Relaxed structures: PbTiO3

In PbTiO3, every O atom was replaced by S or Se. Each began in the structure of PbTiO3, and the atoms and the lattice relaxed within its symmetry.

PbTiO3 (P4mm), relaxed in LAK (VASP):
{"group": "P4mm", "cell": {"a": 3.866, "c": 4.608}, "sites": [["O", "1b", 0.5, 0.5, 0.9755], ["O", "2c", 0, 0.5, 0.4878], ["Pb", "1a", 0, 0, 0.1467], ["Ti", "1b", 0.5, 0.5, 0.5923]]}

PbTiS3 (P4mm), relaxed in LAK (VASP):
{"group": "P4mm", "cell": {"a": 4.688, "c": 5.849}, "sites": [["Pb", "1a", 0, 0, 0.1834], ["S", "1b", 0.5, 0.5, 0.9681], ["S", "2c", 0, 0.5, 0.4697], ["Ti", "1b", 0.5, 0.5, 0.5992]]}

PbTiSe3 (P4mm), unstable to distortion according to a learned potential, relaxed in LAK (VASP):
{"group": "P4mm", "cell": {"a": 4.939, "c": 6.212}, "sites": [["Pb", "1a", 0, 0, 0.1922], ["Se", "1b", 0.5, 0.5, 0.9665], ["Se", "2c", 0, 0.5, 0.4658], ["Ti", "1b", 0.5, 0.5, 0.5999]]}
